Relaxed structures: W7Ag

Films of W7Ag with (010) faces were cut to different thicknesses. Each has the bulk's composition, and bare surfaces. Indices refer to the conventional cell of the ordered crystal (Cmmm). On the cubic axes of the simpler crystal in which Ag and W aren't told apart, (010) is of the type {110}. The in-plane lattice was held at the bulk's, and all atoms relaxed.

The (010) surface of W7Ag (Cmmm), 4.4 Å film, relaxed in r2SCAN:
16
Lattice="18.184 0 0 0 3.1731 0 0 0 15.2137" pbc="T T F"
Ag 9.092 1.587 6.363
W 0 1.587 6.528
W 2.178 0 6.552
W 16.006 0 6.552
W 4.406 1.587 6.593
W 13.778 1.587 6.593
W 6.671 0 6.674
W 11.514 0 6.674
W 6.671 1.587 8.539
W 11.514 1.587 8.539
W 4.406 0 8.62
W 13.778 0 8.62
W 0 0 8.686
W 2.178 1.587 8.662
W 16.006 1.587 8.662
Ag 9.092 0 8.85

The (010) surface of W7Ag (Cmmm), 4.4 Å film, relaxed in PBEsol:
16
Lattice="18.0727 0 0 0 3.159 0 0 0 15.2137" pbc="T T F"
Ag 9.036 1.579 6.383
W 0 1.579 6.533
W 2.173 0 6.554
W 15.899 0 6.554
W 4.388 1.579 6.594
W 13.685 1.579 6.594
W 6.642 0 6.673
W 11.431 0 6.673
W 6.642 1.579 8.541
W 11.431 1.579 8.541
W 4.388 0 8.62
W 13.685 0 8.62
W 0 0 8.681
W 2.173 1.579 8.659
W 15.899 1.579 8.659
Ag 9.036 0 8.831

The (010) surface of W7Ag (Cmmm), 6.6 Å film, relaxed in r2SCAN:
24
Lattice="18.184 0 0 0 3.1731 0 0 0 17.4274" pbc="T T F"
Ag 9.092 1.587 6.391
W 0 1.587 6.531
W 4.46 1.587 6.523
W 13.724 1.587 6.523
W 2.227 0 6.551
W 6.54 0 6.614
W 11.645 0 6.614
W 15.957 0 6.551
W 0 0 8.714
W 4.437 0 8.714
Ag 9.092 0 8.714
W 13.747 0 8.714
W 2.215 1.587 8.714
W 6.675 1.587 8.714
W 11.509 1.587 8.714
W 15.969 1.587 8.714
W 6.54 0 10.814
W 11.645 0 10.814
W 2.227 0 10.876
W 15.957 0 10.876
W 0 1.587 10.897
W 4.46 1.587 10.905
W 13.724 1.587 10.905
Ag 9.092 1.587 11.036

The (010) surface of W7Ag (Cmmm), 6.6 Å film, relaxed in PBEsol:
24
Lattice="18.0727 0 0 0 3.159 0 0 0 17.4274" pbc="T T F"
Ag 9.036 1.579 6.412
W 0 1.579 6.549
W 4.442 1.579 6.532
W 13.63 1.579 6.532
W 2.229 0 6.561
W 6.53 0 6.628
W 11.543 0 6.628
W 15.844 0 6.561
W 0 0 8.714
W 4.427 0 8.714
Ag 9.036 0 8.714
W 13.646 0 8.714
W 2.211 1.579 8.714
W 6.663 1.579 8.714
W 11.41 1.579 8.714
W 15.862 1.579 8.714
W 6.53 0 10.799
W 11.543 0 10.799
W 2.229 0 10.866
W 15.844 0 10.866
W 0 1.579 10.879
W 4.442 1.579 10.895
W 13.63 1.579 10.895
Ag 9.036 1.579 11.015

The (010) surface of W7Ag (Cmmm), 11.1 Å film, relaxed in r2SCAN:
40
Lattice="18.184 0 0 0 3.1731 0 0 0 21.8548" pbc="T T F"
Ag 9.092 1.587 6.32
W 2.236 0 6.53
W 15.948 0 6.53
W 0 1.587 6.519
W 4.464 1.587 6.535
W 13.72 1.587 6.535
W 6.601 0 6.645
W 11.583 0 6.645
W 0 0 8.682
W 4.458 0 8.698
Ag 9.092 0 8.685
W 13.726 0 8.698
W 2.225 1.587 8.688
W 6.693 1.587 8.678
W 11.491 1.587 8.678
W 15.959 1.587 8.688
W 2.228 0 10.927
W 6.658 0 10.927
W 11.526 0 10.927
W 15.956 0 10.927
W 0 1.587 10.927
W 4.471 1.587 10.927
Ag 9.092 1.587 10.927
W 13.713 1.587 10.927
W 0 0 13.173
W 4.458 0 13.156
Ag 9.092 0 13.17
W 13.726 0 13.156
W 2.225 1.587 13.167
W 6.693 1.587 13.177
W 11.491 1.587 13.177
W 15.959 1.587 13.167
W 6.601 0 15.21
W 11.583 0 15.21
W 2.236 0 15.325
W 15.948 0 15.325
W 0 1.587 15.336
W 4.464 1.587 15.32
W 13.72 1.587 15.32
Ag 9.092 1.587 15.535

The (010) surface of W7Ag (Cmmm), 11.1 Å film, relaxed in PBEsol:
40
Lattice="18.0727 0 0 0 3.159 0 0 0 21.8548" pbc="T T F"
Ag 9.036 1.579 6.374
W 0 1.579 6.535
W 2.231 0 6.551
W 15.842 0 6.551
W 4.442 1.579 6.555
W 13.631 1.579 6.555
W 6.577 0 6.669
W 11.495 0 6.669
W 0 0 8.693
W 4.44 0 8.711
Ag 9.036 0 8.708
W 13.632 0 8.711
W 2.215 1.579 8.698
W 6.672 1.579 8.693
W 11.401 1.579 8.693
W 15.857 1.579 8.698
W 2.218 0 10.927
W 6.633 0 10.927
W 11.44 0 10.927
W 15.855 0 10.927
W 0 1.579 10.927
W 4.448 1.579 10.927
Ag 9.036 1.579 10.927
W 13.624 1.579 10.927
W 4.44 0 13.144
Ag 9.036 0 13.147
W 13.632 0 13.144
W 0 0 13.162
W 2.215 1.579 13.157
W 6.672 1.579 13.162
W 11.401 1.579 13.162
W 15.857 1.579 13.157
W 6.577 0 15.186
W 11.495 0 15.186
W 2.231 0 15.304
W 15.842 0 15.304
W 0 1.579 15.32
W 4.442 1.579 15.3
W 13.631 1.579 15.3
Ag 9.036 1.579 15.481
